Relaxed structures: ZrSn2S3Se3

In ZrSn2S3Se3, every Zr atom was replaced by Ti or Hf. Each began in the structure of ZrSn2S3Se3, and the atoms and the lattice relaxed within its symmetry.

TiSn2S3Se3 (P3m1), relaxed in r2SCAN+D3(BJ) (our DFT code):
{"group": "P3m1", "cell": {"a": 3.664, "c": 18.068}, "sites": [["S", "1b", "1/3", "2/3", 0.0763], ["S", "1b", "1/3", "2/3", 0.7579], ["S", "1c", "2/3", "1/3", 0.2396], ["Se", "1b", "1/3", "2/3", 0.4105], ["Se", "1c", "2/3", "1/3", 0.587], ["Se", "1c", "2/3", "1/3", 0.9237], ["Sn", "1a", 0, 0, 0.3208], ["Sn", "1a", 0, 0, 0.6767], ["Ti", "1a", 0, 0, 0.0077]]}

TiSn2S3Se3 (P3m1), relaxed in rVV10 (our DFT code):
{"group": "P3m1", "cell": {"a": 3.738, "c": 17.872}, "sites": [["S", "1b", "1/3", "2/3", 0.0763], ["S", "1b", "1/3", "2/3", 0.7613], ["S", "1c", "2/3", "1/3", 0.237], ["Se", "1b", "1/3", "2/3", 0.4139], ["Se", "1c", "2/3", "1/3", 0.5842], ["Se", "1c", "2/3", "1/3", 0.9212], ["Sn", "1a", 0, 0, 0.3208], ["Sn", "1a", 0, 0, 0.6774], ["Ti", "1a", 0, 0, 0.0079]]}

TiSn2S3Se3 (P3m1), relaxed in HSE06+D3(BJ) (our DFT code):
{"group": "P3m1", "cell": {"a": 3.619, "c": 17.405}, "sites": [["S", "1b", "1/3", "2/3", 0.0789], ["S", "1b", "1/3", "2/3", 0.76], ["S", "1c", "2/3", "1/3", 0.2378], ["Se", "1b", "1/3", "2/3", 0.4143], ["Se", "1c", "2/3", "1/3", 0.5834], ["Se", "1c", "2/3", "1/3", 0.9206], ["Sn", "1a", 0, 0, 0.3215], ["Sn", "1a", 0, 0, 0.6763], ["Ti", "1a", 0, 0, 0.0072]]}

TiSn2S3Se3 (P3m1), relaxed in optB88-vdW (CP2K):
{"group": "P3m1", "cell": {"a": 3.735, "c": 17.948}, "sites": [["S", "1b", "1/3", "2/3", 0.0758], ["S", "1b", "1/3", "2/3", 0.7621], ["S", "1c", "2/3", "1/3", 0.2357], ["Se", "1b", "1/3", "2/3", 0.4115], ["Se", "1c", "2/3", "1/3", 0.5862], ["Se", "1c", "2/3", "1/3", 0.9227], ["Sn", "1a", 0, 0, 0.3193], ["Sn", "1a", 0, 0, 0.6784], ["Ti", "1a", 0, 0, 0.0082]]}

HfSn2S3Se3 (P3m1), relaxed in rVV10 (our DFT code):
{"group": "P3m1", "cell": {"a": 3.797, "c": 18.018}, "sites": [["Hf", "1a", 0, 0, 0.0062], ["S", "1b", "1/3", "2/3", 0.082], ["S", "1b", "1/3", "2/3", 0.7557], ["S", "1c", "2/3", "1/3", 0.2427], ["Se", "1b", "1/3", "2/3", 0.4161], ["Se", "1c", "2/3", "1/3", 0.5822], ["Se", "1c", "2/3", "1/3", 0.9166], ["Sn", "1a", 0, 0, 0.3248], ["Sn", "1a", 0, 0, 0.6736]]}

HfSn2S3Se3 (P3m1), relaxed in HSE06+D3(BJ) (our DFT code):
{"group": "P3m1", "cell": {"a": 3.686, "c": 17.548}, "sites": [["Hf", "1a", 0, 0, 0.0057], ["S", "1b", "1/3", "2/3", 0.0844], ["S", "1b", "1/3", "2/3", 0.7548], ["S", "1c", "2/3", "1/3", 0.2436], ["Se", "1b", "1/3", "2/3", 0.416], ["Se", "1c", "2/3", "1/3", 0.5824], ["Se", "1c", "2/3", "1/3", 0.9146], ["Sn", "1a", 0, 0, 0.3253], ["Sn", "1a", 0, 0, 0.6731]]}

HfSn2S3Se3 (P3m1), relaxed in optB88-vdW (CP2K):
{"group": "P3m1", "cell": {"a": 3.786, "c": 18.062}, "sites": [["Hf", "1a", 0, 0, 0.0071], ["S", "1b", "1/3", "2/3", 0.0815], ["S", "1b", "1/3", "2/3", 0.7572], ["S", "1c", "2/3", "1/3", 0.2402], ["Se", "1b", "1/3", "2/3", 0.4132], ["Se", "1c", "2/3", "1/3", 0.5842], ["Se", "1c", "2/3", "1/3", 0.9192], ["Sn", "1a", 0, 0, 0.3224], ["Sn", "1a", 0, 0, 0.675]]}

TiSn2S3Se3 (P3m1), held on the lattice of ZrSn2S3Se3, relaxed in r2SCAN+D3(BJ) (our DFT code):
{"group": "P3m1", "cell": {"a": 3.738, "c": 18.177}, "sites": [["S", "1b", "1/3", "2/3", 0.0738], ["S", "1b", "1/3", "2/3", 0.7567], ["S", "1c", "2/3", "1/3", 0.2411], ["Se", "1b", "1/3", "2/3", 0.4086], ["Se", "1c", "2/3", "1/3", 0.5892], ["Se", "1c", "2/3", "1/3", 0.9253], ["Sn", "1a", 0, 0, 0.3206], ["Sn", "1a", 0, 0, 0.6772], ["Ti", "1a", 0, 0, 0.0076]]}

TiSn2S3Se3 (P3m1), held on the lattice of ZrSn2S3Se3, relaxed in rVV10 (our DFT code):
{"group": "P3m1", "cell": {"a": 3.809, "c": 17.958}, "sites": [["S", "1b", "1/3", "2/3", 0.0736], ["S", "1b", "1/3", "2/3", 0.7603], ["S", "1c", "2/3", "1/3", 0.2385], ["Se", "1b", "1/3", "2/3", 0.4126], ["Se", "1c", "2/3", "1/3", 0.5861], ["Se", "1c", "2/3", "1/3", 0.9224], ["Sn", "1a", 0, 0, 0.321], ["Sn", "1a", 0, 0, 0.6778], ["Ti", "1a", 0, 0, 0.0076]]}

TiSn2S3Se3 (P3m1), held on the lattice of ZrSn2S3Se3, relaxed in HSE06+D3(BJ) (our DFT code):
{"group": "P3m1", "cell": {"a": 3.693, "c": 17.487}, "sites": [["S", "1b", "1/3", "2/3", 0.0767], ["S", "1b", "1/3", "2/3", 0.7586], ["S", "1c", "2/3", "1/3", 0.2394], ["Se", "1b", "1/3", "2/3", 0.4125], ["Se", "1c", "2/3", "1/3", 0.5854], ["Se", "1c", "2/3", "1/3", 0.9223], ["Sn", "1a", 0, 0, 0.3214], ["Sn", "1a", 0, 0, 0.6765], ["Ti", "1a", 0, 0, 0.0072]]}

TiSn2S3Se3 (P3m1), held on the lattice of ZrSn2S3Se3, relaxed in optB88-vdW (CP2K):
{"group": "P3m1", "cell": {"a": 3.802, "c": 18.051}, "sites": [["S", "1b", "1/3", "2/3", 0.0732], ["S", "1b", "1/3", "2/3", 0.7615], ["S", "1c", "2/3", "1/3", 0.2368], ["Se", "1b", "1/3", "2/3", 0.4099], ["Se", "1c", "2/3", "1/3", 0.5884], ["Se", "1c", "2/3", "1/3", 0.924], ["Sn", "1a", 0, 0, 0.3191], ["Sn", "1a", 0, 0, 0.6792], ["Ti", "1a", 0, 0, 0.0079]]}
